Relaxed structures: CoAsS

In CoAsS, one S atom in 8 was replaced by O, Cl or Se. All runs used one cell of 24 atoms, in which the atoms and the lattice relaxed.

CoAsS (Pmn21), relaxed in HSE06:
{"group": "Pmn2_1", "cell": {"a": 3.463, "b": 4.563, "c": 5.535}, "sites": [["As", "2a", 0, 0.0421, 0.3746], ["Co", "2a", 0, 0.2623, 0.9977], ["S", "2a", 0, 0.4464, 0.6216]]}

O substituting for S in CoAsS (Pmn21), 1 in 8, relaxed in r2SCAN:
24
Lattice="-0.0081 5.5089 4.5629 -0.0081 -5.5008 4.5533 6.8691 0.004 4.5704" pbc="T T T"
S 0.856 -0.673 2.063
Co 2.573 0.008 3.395
As 2.579 -2.05 4.37
As 0.851 -4.777 4.746
As 4.302 0.704 4.747
As 0.851 0.548 4.92
Co 0.849 -2.679 5.739
Co 4.289 -2.732 5.753
Co 0.849 2.734 5.786
Co 4.287 2.773 5.758
O 0.848 -0.603 6.4
S 4.28 -0.673 6.606
S 2.544 -3.411 7.086
S 5.998 -3.427 7.077
S 2.573 2.078 7.076
S 6.027 2.094 7.097
Co 2.547 0.035 7.915
Co 6.003 0.012 7.959
As 2.531 -2.047 8.923
As 5.993 -2.046 8.934
As 6.034 3.458 8.934
As 4.27 0.708 9.305
S 4.285 -0.669 11.164
Co 6.013 0.039 12.479

O substituting for S in CoAsS (Pmn21), 1 in 8, relaxed in PBEsol:
24
Lattice="-0.008 5.4564 4.5101 -0.008 -5.4525 4.5054 6.8068 0.002 4.5199" pbc="T T T"
S 0.848 -0.683 2.057
Co 2.551 0.01 3.338
As 2.555 -2.022 4.334
As 0.844 -4.719 4.685
As 4.268 0.708 4.681
As 0.843 0.553 4.853
Co 0.842 -2.657 5.696
Co 4.251 -2.707 5.71
Co 0.842 2.711 5.739
Co 4.247 2.747 5.713
O 0.841 -0.624 6.352
S 4.24 -0.684 6.554
S 2.52 -3.399 6.991
S 5.942 -3.412 6.983
S 2.552 2.042 6.979
S 5.973 2.055 6.999
Co 2.52 0.034 7.808
Co 5.948 0.012 7.852
As 2.507 -2.016 8.835
As 5.94 -2.02 8.848
As 5.98 3.438 8.843
As 4.226 0.71 9.189
S 4.247 -0.682 11.062
Co 5.962 0.036 12.322

O substituting for S in CoAsS (Pmn21), 1 in 8, relaxed in HSE06:
24
Lattice="-0.0081 5.4937 4.5341 -0.0081 -5.4932 4.5336 6.866 0.0003 4.5461" pbc="T T T"
S 0.856 -0.665 2.04
Co 2.571 0.005 3.371
As 2.58 -2.054 4.345
As 0.851 -4.774 4.736
As 4.308 0.687 4.718
As 0.851 0.539 4.894
Co 0.849 -2.658 5.726
Co 4.286 -2.735 5.729
Co 4.287 2.759 5.729
Co 0.849 2.724 5.753
O 0.848 -0.597 6.377
S 4.281 -0.669 6.558
S 2.57 2.078 7.046
S 2.548 -3.403 7.061
S 5.997 -3.416 7.052
S 6.02 2.09 7.067
Co 2.532 0.017 7.857
Co 6.002 0.005 7.911
As 2.535 -2.06 8.88
As 5.989 -2.053 8.885
As 6.026 3.433 8.887
As 4.259 0.688 9.252
S 4.281 -0.669 11.092
Co 6.025 0.018 12.398

Cl substituting for S in CoAsS (Pmn21), 1 in 8, relaxed in r2SCAN:
24
Lattice="-0.0083 5.5618 4.6367 -0.0083 -5.5627 4.6377 6.9312 -0.0004 4.6496" pbc="T T T"
S 0.864 -0.699 2.082
Co 2.599 0.017 3.429
As 2.598 -2.09 4.439
As 0.859 0.809 4.68
As 0.859 -4.866 4.846
As 4.31 0.708 4.854
Co 0.857 -2.807 5.832
Co 0.857 2.778 5.838
Co 4.325 -2.769 5.858
Co 4.328 2.793 5.857
Cl 0.855 -0.716 6.706
S 4.315 -0.691 6.733
S 2.598 -3.463 7.197
S 6.048 -3.475 7.215
S 2.6 2.088 7.208
S 6.051 2.099 7.203
Co 2.628 0.029 8.12
Co 6.055 0.016 8.073
As 2.604 -2.072 9.103
As 6.052 -2.091 9.082
As 6.038 3.491 9.109
As 4.338 0.707 9.492
S 4.327 -0.692 11.37
Co 6.009 0.029 12.763

Cl substituting for S in CoAsS (Pmn21), 1 in 8, relaxed in PBEsol:
24
Lattice="-0.0082 5.5041 4.5779 -0.0081 -5.5033 4.5769 6.8803 0.0004 4.5897" pbc="T T T"
S 0.857 -0.704 2.078
Co 2.582 0.017 3.368
As 2.58 -2.057 4.395
As 0.853 0.809 4.616
As 0.853 -4.802 4.769
As 4.28 0.712 4.776
Co 0.851 -2.769 5.776
Co 4.295 -2.737 5.801
Co 0.851 2.751 5.787
Co 4.295 2.766 5.802
Cl 0.849 -0.715 6.635
S 4.285 -0.697 6.668
S 2.577 -3.439 7.08
S 6.003 -3.449 7.1
S 2.582 2.054 7.094
S 6.008 2.065 7.087
Co 2.604 0.031 7.992
Co 6.009 0.017 7.952
As 6.006 -2.056 8.978
As 2.583 -2.036 8.999
As 5.995 3.468 9.005
As 4.305 0.713 9.354
S 4.294 -0.696 11.246
Co 5.97 0.032 12.575

Cl substituting for S in CoAsS (Pmn21), 1 in 8, relaxed in HSE06:
24
Lattice="-0.0082 5.5498 4.6106 -0.0082 -5.5514 4.6126 6.9238 -0.0008 4.6239" pbc="T T T"
S 0.863 -0.686 2.06
Co 2.601 0.011 3.397
As 2.598 -2.091 4.413
As 0.858 0.795 4.657
As 0.858 -4.862 4.824
As 4.308 0.696 4.829
Co 0.856 -2.798 5.811
Co 4.322 -2.767 5.833
Co 0.856 2.776 5.816
Co 4.322 2.784 5.832
Cl 0.855 -0.697 6.661
S 4.308 -0.682 6.683
S 6.042 -3.457 7.187
S 2.591 -3.449 7.175
S 2.598 2.094 7.18
S 6.048 2.102 7.18
Co 6.044 0.011 8.014
Co 2.622 0.023 8.066
As 2.598 -2.078 9.05
As 6.043 -2.092 9.03
As 6.034 3.472 9.055
As 4.331 0.695 9.44
S 4.325 -0.683 11.295
Co 6.006 0.022 12.684

Se substituting for S in CoAsS (Pmn21), 1 in 8, relaxed in r2SCAN:
24
Lattice="-0.0082 5.5771 4.616 -0.0082 -5.5614 4.5969 6.952 0.0078 4.6189" pbc="T T T"
S 0.866 -0.689 2.064
Co 2.603 0.024 3.401
As 2.601 -2.079 4.412
As 0.862 0.763 4.74
As 0.862 -4.874 4.789
As 4.322 0.718 4.82
Co 0.86 -2.81 5.785
Co 4.34 -2.76 5.816
Co 0.86 2.817 5.806
Co 4.34 2.81 5.825
Se 0.858 -0.679 6.679
S 4.341 -0.674 6.689
S 2.603 -3.462 7.138
S 6.07 -3.458 7.156
S 2.605 2.112 7.159
S 6.072 2.107 7.154
Co 2.634 0.036 8.044
Co 6.077 0.032 8.014
As 2.606 -2.061 9.027
As 6.076 -2.071 9.024
As 6.063 3.508 9.043
As 4.352 0.726 9.427
S 4.327 -0.666 11.295
Co 6.029 0.044 12.656

Se substituting for S in CoAsS (Pmn21), 1 in 8, relaxed in PBEsol:
24
Lattice="-0.0081 5.5247 4.5625 -0.0081 -5.5051 4.5386 6.8977 0.0098 4.5629" pbc="T T T"
S 0.86 -0.698 2.061
Co 2.582 0.026 3.341
As 2.581 -2.045 4.369
As 0.855 -4.815 4.715
As 0.855 0.775 4.666
As 4.286 0.728 4.751
Co 0.853 -2.784 5.729
Co 4.306 -2.726 5.764
Co 0.853 2.792 5.758
Co 4.306 2.789 5.776
Se 0.851 -0.682 6.611
S 4.308 -0.68 6.629
S 2.582 -3.44 7.028
S 6.022 -3.436 7.048
S 6.025 2.075 7.046
S 2.585 2.079 7.053
Co 2.619 0.044 7.93
Co 6.03 0.036 7.898
As 2.585 -2.024 8.93
As 6.028 -2.035 8.926
As 6.015 3.491 8.948
As 4.322 0.737 9.302
S 4.293 -0.67 11.179
Co 5.977 0.053 12.487

Se substituting for S in CoAsS (Pmn21), 1 in 8, relaxed in HSE06:
24
Lattice="-0.0082 5.5651 4.5925 -0.0081 -5.5503 4.5746 6.9453 0.0074 4.596" pbc="T T T"
S 0.866 -0.677 2.044
Co 2.6 0.022 3.379
As 2.598 -2.083 4.388
As 0.861 0.753 4.72
As 0.861 -4.872 4.768
As 4.317 0.709 4.8
Co 0.859 -2.805 5.763
Co 4.335 -2.756 5.792
Co 0.859 2.809 5.782
Co 4.336 2.802 5.801
Se 0.857 -0.671 6.637
S 4.336 -0.664 6.644
S 2.6 -3.445 7.115
S 6.065 -3.442 7.13
S 2.602 2.116 7.133
S 6.066 2.112 7.13
Co 2.631 0.034 7.998
Co 6.071 0.029 7.969
As 2.603 -2.066 8.978
As 6.07 -2.075 8.977
As 6.057 3.492 8.993
As 4.349 0.716 9.384
S 4.324 -0.656 11.228
Co 6.024 0.041 12.587
